Relaxed structures: Ba2InSbO6

In Ba2InSbO6, every In atom was replaced by Al, Sc or Ga. Each began in the structure of Ba2InSbO6, and the atoms and the lattice relaxed within its symmetry.

Ba2InSbO6 (P4/mmm), relaxed in PBEsol:
{"group": "P4/mmm", "cell": {"a": 4.134, "c": 8.386}, "sites": [["Ba", "2g", 0, 0, 0.2345], ["In", "1c", 0.5, 0.5, 0], ["O", "2e", 0, 0.5, 0.5], ["O", "2f", 0, 0.5, 0], ["O", "2h", 0.5, 0.5, 0.2702], ["Sb", "1d", 0.5, 0.5, 0.5]]}

Ba2AlSbO6 (P4/mmm), relaxed in PBEsol:
{"group": "P4/mmm", "cell": {"a": 3.985, "c": 8.019}, "sites": [["Al", "1c", 0.5, 0.5, 0], ["Ba", "2g", 0, 0, 0.2271], ["O", "2e", 0, 0.5, 0.5], ["O", "2f", 0, 0.5, 0], ["O", "2h", 0.5, 0.5, 0.2548], ["Sb", "1d", 0.5, 0.5, 0.5]]}

Ba2AlSbO6 (P4/mmm), relaxed in r2SCAN:
{"group": "P4/mmm", "cell": {"a": 3.989, "c": 8.074}, "sites": [["Al", "1c", 0.5, 0.5, 0], ["Ba", "2g", 0, 0, 0.2278], ["O", "2e", 0, 0.5, 0.5], ["O", "2f", 0, 0.5, 0], ["O", "2h", 0.5, 0.5, 0.2572], ["Sb", "1d", 0.5, 0.5, 0.5]]}

Ba2ScSbO6 (P4/mmm), relaxed in r2SCAN:
{"group": "P4/mmm", "cell": {"a": 4.118, "c": 8.261}, "sites": [["Ba", "2g", 0, 0, 0.2317], ["O", "2e", 0, 0.5, 0.5], ["O", "2f", 0, 0.5, 0], ["O", "2h", 0.5, 0.5, 0.2672], ["Sb", "1d", 0.5, 0.5, 0.5], ["Sc", "1c", 0.5, 0.5, 0]]}

Ba2GaSbO6 (P4/mmm), relaxed in PBEsol:
{"group": "P4/mmm", "cell": {"a": 4.009, "c": 8.192}, "sites": [["Ba", "2g", 0, 0, 0.2289], ["Ga", "1c", 0.5, 0.5, 0], ["O", "2e", 0, 0.5, 0.5], ["O", "2f", 0, 0.5, 0], ["O", "2h", 0.5, 0.5, 0.261], ["Sb", "1d", 0.5, 0.5, 0.5]]}

Ba2GaSbO6 (P4/mmm), relaxed in r2SCAN:
{"group": "P4/mmm", "cell": {"a": 4.011, "c": 8.255}, "sites": [["Ba", "2g", 0, 0, 0.2296], ["Ga", "1c", 0.5, 0.5, 0], ["O", "2e", 0, 0.5, 0.5], ["O", "2f", 0, 0.5, 0], ["O", "2h", 0.5, 0.5, 0.2637], ["Sb", "1d", 0.5, 0.5, 0.5]]}

Ba2GaSbO6 (P4/mmm), held on the lattice of Ba2InSbO6, relaxed in PBEsol:
{"group": "P4/mmm", "cell": {"a": 4.134, "c": 8.385}, "sites": [["Ba", "2g", 0, 0, 0.2295], ["Ga", "1c", 0.5, 0.5, 0], ["O", "2e", 0, 0.5, 0.5], ["O", "2f", 0, 0.5, 0], ["O", "2h", 0.5, 0.5, 0.2641], ["Sb", "1d", 0.5, 0.5, 0.5]]}

Ba2GaSbO6 (P4/mmm), held on the lattice of Ba2InSbO6, relaxed in r2SCAN:
{"group": "P4/mmm", "cell": {"a": 4.142, "c": 8.425}, "sites": [["Ba", "2g", 0, 0, 0.2306], ["Ga", "1c", 0.5, 0.5, 0], ["O", "2e", 0, 0.5, 0.5], ["O", "2f", 0, 0.5, 0], ["O", "2h", 0.5, 0.5, 0.2668], ["Sb", "1d", 0.5, 0.5, 0.5]]}
